Cubic CsRbGeF6 from first principles

This crystal was built from Rb2GeF6 (Fm-3m) by replacing 50% of the Rb by Cs in an ordered pattern.

We optimised the atoms and lattice with plane-wave PBE in VASP, keeping the symmetry. We then ran the hybrid HSE06@PBE (GPAW) on the result. For comparison we relaxed it with the machine-learned potential SevenNet-0 and rSCAN (GPAW).

Computing times, on virtual CPUs of a shared server
Method | k-points | One run
PBE (VASP) | 5×5×5 | not given
rSCAN (GPAW) | 5×5×5 | 2.5 min on 2 CPUs
HSE06@PBE (GPAW) | 3×3×3 | 65 s on 2 CPUs
SevenNet-0 | n/a | under 1 s on 1 CPU
One run is the wall time to compute the 9-atom cell from scratch, at fixed geometry with those k-points, plus any analysis of its bands, orbitals and charges, which differs between methods.

The crystal is cubic (F-43m). Its primitive cell in fractional coordinates:
a, b, c = 6.355, 6.355, 6.355 Å; α, β, γ = 60°, 60°, 60°
F 0.7953 0.7953 0.2047
F 0.7953 0.2047 0.7953
F 0.2047 0.7953 0.2047
F 0.2047 0.2047 0.7953
F 0.2047 0.7953 0.7953
F 0.7953 0.2047 0.2047
Ge 0 0 0
Cs 0.75 0.75 0.75
Rb 0.25 0.25 0.25

Ge has 6 F at 1.84 Å.

Property | Method and value
Band gap (eV) | PBE gives 5.96, HSE06@PBE gives 8.24, rSCAN gives 7.23
Formation energy (eV/atom) | PBE gives −2.758, SevenNet-0 gives −2.741
Volume per atom (Å³) | PBE gives 20.16, SevenNet-0 gives 20.22, rSCAN gives 18.69
Mean static permittivity | PBE gives 6.8
Bulk modulus (GPa) | PBE gives 15, SevenNet-0 gives 15
Harmonic-mean electron mass (m_e) | PBE gives 0.676
Long-wavelength refractive index | PBE gives 1.41
Shear modulus (GPa) | PBE gives 6, SevenNet-0 gives 6

In PBE the gap is direct; the valence edge is mainly F p.

At 0 K, PBE finds no imaginary vibration at the zone centre. Its PBE energy of mixing from Rb2GeF6 and Cs2GeF6 in the Fm-3m structure is +5 meV/atom.